Relaxed structures: Cr2WMoN4

Films of Cr2WMoN4 with (11-20) faces were cut to different thicknesses. Each has the bulk's composition, and bare surfaces. The in-plane lattice was held at the bulk's, and all atoms relaxed.

Cr2WMoN4 (P-6m2), relaxed in r2SCAN:
{"group": "P-6m2", "cell": {"a": 2.814, "c": 10.685}, "sites": [["Cr", "2g", 0, 0, 0.2478], ["Mo", "1a", 0, 0, 0], ["N", "2h", "1/3", "2/3", 0.1304], ["N", "2i", "2/3", "1/3", 0.373], ["W", "1b", 0, 0, 0.5]]}

The (11-20) surface of Cr2WMoN4 (P-6m2), 4.2 Å film, relaxed in PBEsol:
24
Lattice="10.6534 0 0 0 4.8371 0 0 0 15.793" pbc="T T F"
N 1.459 0.927 6.579
N 9.194 0.927 6.579
Mo 0 2.312 6.629
W 5.327 2.511 6.6
N 3.905 3.9 6.575
N 6.749 3.9 6.575
Cr 2.658 2.415 6.784
Cr 7.995 2.415 6.784
Cr 2.646 0.007 7.897
Cr 8.007 0.007 7.897
Mo 0 0.069 7.897
N 3.98 1.523 7.897
N 6.674 1.523 7.897
N 1.365 3.333 7.897
N 9.288 3.333 7.897
W 5.327 4.795 7.897
Cr 2.658 2.415 9.009
Cr 7.995 2.415 9.009
N 1.459 0.927 9.214
N 9.194 0.927 9.214
Mo 0 2.312 9.164
W 5.327 2.511 9.193
N 3.905 3.9 9.218
N 6.749 3.9 9.218

The (11-20) surface of Cr2WMoN4 (P-6m2), 4.2 Å film, relaxed in r2SCAN:
24
Lattice="10.6846 0 0 0 4.8735 0 0 0 15.793" pbc="T T F"
N 1.455 0.939 6.559
N 9.229 0.939 6.559
W 5.342 2.502 6.554
N 3.948 3.918 6.586
N 6.736 3.918 6.586
Mo 0 2.38 6.687
Cr 2.704 2.337 6.771
Cr 7.981 2.337 6.771
Mo 0 0.048 7.897
Cr 2.627 0.169 7.897
Cr 8.057 0.169 7.897
N 4.054 1.541 7.897
N 6.63 1.541 7.897
N 1.475 3.404 7.897
N 9.21 3.404 7.897
W 5.342 4.792 7.897
Cr 2.704 2.337 9.022
Cr 7.981 2.337 9.022
Mo 0 2.38 9.106
N 1.455 0.939 9.234
N 9.229 0.939 9.234
W 5.342 2.502 9.239
N 3.948 3.918 9.207
N 6.736 3.918 9.207

The (11-20) surface of Cr2WMoN4 (P-6m2), 5.6 Å film, spin-polarized, relaxed in PBEsol (doubtful):
32
Lattice="10.6534 0 0 0 4.8371 0 0 0 17.1895" pbc="T T F"
N 1.421 0.944 6.527
N 9.232 0.944 6.527
N 3.923 3.893 6.525
N 6.731 3.893 6.525
Mo 0 2.335 6.6
W 5.327 2.5 6.593
Cr 2.66 2.407 6.843
Cr 7.993 2.407 6.843
Cr 2.65 0 7.729
Cr 8.003 0 7.729
W 5.327 4.798 7.832
Mo 0 0.051 7.855
N 3.986 1.546 7.918
N 6.667 1.546 7.918
N 1.352 3.298 7.916
N 9.301 3.298 7.916
N 1.352 0.879 9.273
N 9.301 0.879 9.273
Mo 0 2.469 9.334
N 3.986 3.965 9.272
N 6.667 3.965 9.272
W 5.327 2.38 9.358
Cr 2.65 2.418 9.461
Cr 8.003 2.418 9.461
Cr 2.66 4.826 10.347
Cr 7.993 4.826 10.347
W 5.327 0.082 10.596
Mo 0 4.753 10.589
N 3.923 1.475 10.665
N 6.731 1.475 10.665
N 1.421 3.363 10.662
N 9.232 3.363 10.662

The (11-20) surface of Cr2WMoN4 (P-6m2), 5.6 Å film, spin-polarized, relaxed in r2SCAN (doubtful):
32
Lattice="10.6846 0 0 0 4.8735 0 0 0 17.1895" pbc="T T F"
Cr 2.634 2.436 6.405
Cr 8.05 2.436 6.405
N 1.407 0.875 6.506
N 9.277 0.875 6.506
N 3.964 3.971 6.521
N 6.721 3.971 6.521
Mo 0 2.336 6.588
W 5.342 2.55 6.571
Mo 0 0.023 7.84
Cr 2.63 0.012 7.761
Cr 8.055 0.012 7.761
W 5.342 4.87 7.827
N 4 1.604 7.871
N 6.685 1.604 7.871
N 1.381 3.27 7.874
N 9.303 3.27 7.874
N 1.381 0.834 9.315
N 9.303 0.834 9.315
Mo 0 2.46 9.35
N 4 4.04 9.319
N 6.685 4.04 9.319
Cr 2.63 2.449 9.428
W 5.342 2.434 9.363
Cr 8.055 2.449 9.428
W 5.342 0.113 10.619
Mo 0 4.773 10.601
N 3.964 1.534 10.668
N 6.721 1.534 10.668
N 1.407 3.312 10.683
N 9.277 3.312 10.683
Cr 2.634 4.873 10.784
Cr 8.05 4.873 10.784

The (11-20) surface of Cr2WMoN4 (P-6m2), 7.0 Å film, spin-polarized, relaxed in PBEsol (doubtful):
40
Lattice="10.6534 0 0 0 4.8371 0 0 0 18.586" pbc="T T F"
N 1.424 0.927 6.521
N 9.229 0.927 6.521
N 3.922 3.91 6.509
N 6.732 3.91 6.509
Mo 0 2.31 6.583
W 5.327 2.516 6.559
Cr 2.662 2.42 6.782
Cr 7.991 2.42 6.782
Cr 2.638 4.826 7.672
Cr 8.016 4.826 7.672
W 5.327 4.802 7.846
Mo 0 0.043 7.886
N 3.981 1.561 7.885
N 6.673 1.561 7.885
N 1.365 3.282 7.899
N 9.289 3.282 7.899
N 1.412 0.826 9.293
N 9.241 0.826 9.293
Cr 2.639 2.438 9.293
W 5.327 2.381 9.293
Cr 8.014 2.438 9.293
Mo 0 2.454 9.293
N 3.985 4.004 9.293
N 6.668 4.004 9.293
Mo 0 0.043 10.7
N 3.981 1.561 10.701
N 6.673 1.561 10.701
N 1.365 3.282 10.687
N 9.289 3.282 10.687
W 5.327 4.802 10.74
Cr 2.638 4.826 10.914
Cr 8.016 4.826 10.914
Cr 2.662 2.42 11.804
Cr 7.991 2.42 11.804
Mo 0 2.31 12.003
W 5.327 2.516 12.027
N 1.424 0.927 12.065
N 9.229 0.927 12.065
N 3.922 3.91 12.077
N 6.732 3.91 12.077

The (11-20) surface of Cr2WMoN4 (P-6m2), 7.0 Å film, spin-polarized, relaxed in r2SCAN (doubtful):
40
Lattice="10.6846 0 0 0 4.8735 0 0 0 18.586" pbc="T T F"
Cr 2.633 2.435 6.299
Cr 8.051 2.435 6.299
N 1.395 0.863 6.491
N 9.29 0.863 6.491
W 5.342 2.551 6.539
N 3.971 3.975 6.498
N 6.714 3.975 6.498
Mo 0 2.338 6.553
Cr 2.635 0.007 7.734
Cr 8.05 0.007 7.734
Mo 0 0.011 7.808
W 5.342 0.007 7.808
N 1.377 3.267 7.847
N 9.308 3.267 7.847
N 3.994 1.609 7.855
N 6.691 1.609 7.855
N 1.392 0.816 9.293
N 9.293 0.816 9.293
Cr 2.645 2.449 9.293
W 5.342 2.403 9.293
Cr 8.039 2.449 9.293
Mo 0 2.494 9.293
N 3.997 4.059 9.293
N 6.688 4.059 9.293
N 3.994 1.609 10.731
N 6.691 1.609 10.731
N 1.377 3.267 10.739
N 9.308 3.267 10.739
Mo 0 0.011 10.778
W 5.342 0.007 10.778
Cr 2.635 0.007 10.852
Cr 8.05 0.007 10.852
Mo 0 2.338 12.033
W 5.342 2.551 12.047
N 1.395 0.863 12.095
N 9.29 0.863 12.095
N 3.971 3.975 12.088
N 6.714 3.975 12.088
Cr 2.633 2.435 12.287
Cr 8.051 2.435 12.287
